Crystal record: MgZrOs2C4 (P4mm)

This crystal was modelled from MgTiOs2C4 (P4mm; itself made from ScCoC2 by substitution) by replacing Ti by Hf, then replacing Hf by Zr.

How was it computed?
Structure relaxed by PBE in the program VASP. Relaxed separately: the machine-learned potential PET-OMAD-S.

Computing times, on virtual CPUs of a shared server
Method | k-points | One run
PBE (VASP) | 10×10×5 | 2.2 min on 1 CPU
PET-OMAD-S | n/a | under 1 s on 1 CPU
One run is the wall time to compute the 8-atom cell from scratch, at fixed geometry with those k-points, plus any analysis of its bands, orbitals and charges, which differs between methods.

The density of states is a broadened average over interpolated bands, and can be 20% or more from the value at the Fermi level itself. The formation energy's elemental references include diamond-cubic C.

Where are the atoms?
The crystal is tetragonal (P4mm). Its primitive cell in POSCAR format:
MgZrOs2C4
1.0
3.6707 0 0
0 -3.6707 0
0 0 -7.2896
C Mg Zr Os
4 1 1 2
Direct
0 0 0.1538
0.5 0.5 0.6514
0.5 0.5 0.8472
0 0 0.3485
0.5 0.5 0.3596
0 0 0.6364
0.5 0 0.0015
0 0.5 0.0015

What is known of its stability?
At 0 K, PET-OMAD-S finds no imaginary vibration in a supercell of 32 atoms. In PBE it is unstable against its elements.

What does the calculation predict?
Property | PBE | PET-OMAD-S
Formation energy (eV/atom) | 0.332 | 0.369
Volume per atom (Å³) | 12.28 | 11.89
Bulk modulus (GPa) | n/a | 210
Density of states at E_F (states/eV per atom) | 0.51 | n/a

It has no band gap in PBE, and the states at the Fermi level are mainly Os d.